Relaxed structures: Cu6Fe2SnS8

Biaxial strain was applied to Cu6Fe2SnS8 in the (001) plane. Positive strain is tensile. The atoms and the rest of the lattice relaxed, so that the only stress is the imposed one.

Cu6Fe2SnS8 (P-4m2), -1.5% biaxial strain in the (001) plane, spin-polarized, not the ground state, relaxed in r2SCAN (VASP):
{"group": "P-4m2", "cell": {"a": 7.478, "c": 5.389}, "sites": [["Cu", "2g", 0, 0.5, 0.4956], ["Cu", "4h", 0.2516, 0.2516, 0], ["Fe", "1a", 0, 0, 0], ["Fe", "1d", 0, 0, 0.5], ["S", "4j", 0, 0.2504, 0.2504], ["S", "4k", 0.2357, 0.5, 0.7593], ["Sn", "1c", 0.5, 0.5, 0.5]]}

Cu6Fe2SnS8 (P-4m2), -1.5% biaxial strain in the (001) plane, spin-polarized, not the ground state, relaxed in PBEsol (VASP):
{"group": "P-4m2", "cell": {"a": 7.385, "c": 5.276}, "sites": [["Cu", "2g", 0, 0.5, 0.4805], ["Cu", "4h", 0.2507, 0.2507, 0], ["Fe", "1a", 0, 0, 0], ["Fe", "1d", 0, 0, 0.5], ["S", "4j", 0, 0.2392, 0.2576], ["S", "4k", 0.23, 0.5, 0.7605], ["Sn", "1c", 0.5, 0.5, 0.5]]}

Cu6Fe2SnS8 (P-4m2), +1.5% biaxial strain in the (001) plane, spin-polarized, not the ground state, relaxed in r2SCAN (VASP):
{"group": "P-4m2", "cell": {"a": 7.706, "c": 5.205}, "sites": [["Cu", "2g", 0, 0.5, 0.4989], ["Cu", "4h", 0.2497, 0.2497, 0], ["Fe", "1a", 0, 0, 0], ["Fe", "1d", 0, 0, 0.5], ["S", "4j", 0, 0.249, 0.2514], ["S", "4k", 0.237, 0.5, 0.7612], ["Sn", "1c", 0.5, 0.5, 0.5]]}

Cu6Fe2SnS8 (P-4m2), +1.5% biaxial strain in the (001) plane, spin-polarized, not the ground state, relaxed in PBEsol (VASP):
{"group": "P-4m2", "cell": {"a": 7.61, "c": 5.094}, "sites": [["Cu", "2g", 0, 0.5, 0.4825], ["Cu", "4h", 0.2486, 0.2486, 0], ["Fe", "1a", 0, 0, 0], ["Fe", "1d", 0, 0, 0.5], ["S", "4j", 0, 0.2376, 0.2577], ["S", "4k", 0.2312, 0.5, 0.7622], ["Sn", "1c", 0.5, 0.5, 0.5]]}

Cu6Fe2SnS8 (P-4m2), +3% biaxial strain in the (001) plane, spin-polarized, not the ground state, relaxed in r2SCAN (VASP):
{"group": "P-4m2", "cell": {"a": 7.82, "c": 5.116}, "sites": [["Cu", "2g", 0, 0.5, 0.5001], ["Cu", "4h", 0.2487, 0.2487, 0], ["Fe", "1a", 0, 0, 0], ["Fe", "1d", 0, 0, 0.5], ["S", "4j", 0, 0.2481, 0.2517], ["S", "4k", 0.2376, 0.5, 0.762], ["Sn", "1c", 0.5, 0.5, 0.5]]}

Cu6Fe2SnS8 (P-4m2), +3% biaxial strain in the (001) plane, spin-polarized, not the ground state, relaxed in PBEsol (VASP):
{"group": "P-4m2", "cell": {"a": 7.722, "c": 5.002}, "sites": [["Cu", "2g", 0, 0.5, 0.4848], ["Cu", "4h", 0.2474, 0.2474, 0], ["Fe", "1a", 0, 0, 0], ["Fe", "1d", 0, 0, 0.5], ["S", "4j", 0, 0.2368, 0.2581], ["S", "4k", 0.2317, 0.5, 0.7634], ["Sn", "1c", 0.5, 0.5, 0.5]]}

Cu6Fe2SnS8 (P-4m2), +3% biaxial strain in the (001) plane, other dimensions held, spin-polarized, not the ground state, relaxed in r2SCAN (VASP):
{"group": "P-4m2", "cell": {"a": 7.82, "c": 5.296}, "sites": [["Cu", "2g", 0, 0.5, 0.5023], ["Cu", "4h", 0.2499, 0.2499, 0], ["Fe", "1a", 0, 0, 0], ["Fe", "1d", 0, 0, 0.5], ["S", "4j", 0, 0.2469, 0.2492], ["S", "4k", 0.2382, 0.5, 0.7596], ["Sn", "1c", 0.5, 0.5, 0.5]]}

Cu6Fe2SnS8 (P-4m2), +3% biaxial strain in the (001) plane, other dimensions held, spin-polarized, not the ground state, relaxed in PBEsol (VASP):
{"group": "P-4m2", "cell": {"a": 7.722, "c": 5.182}, "sites": [["Cu", "2g", 0, 0.5, 0.4895], ["Cu", "4h", 0.2486, 0.2486, 0], ["Fe", "1a", 0, 0, 0], ["Fe", "1d", 0, 0, 0.5], ["S", "4j", 0, 0.2364, 0.2549], ["S", "4k", 0.2328, 0.5, 0.7616], ["Sn", "1c", 0.5, 0.5, 0.5]]}
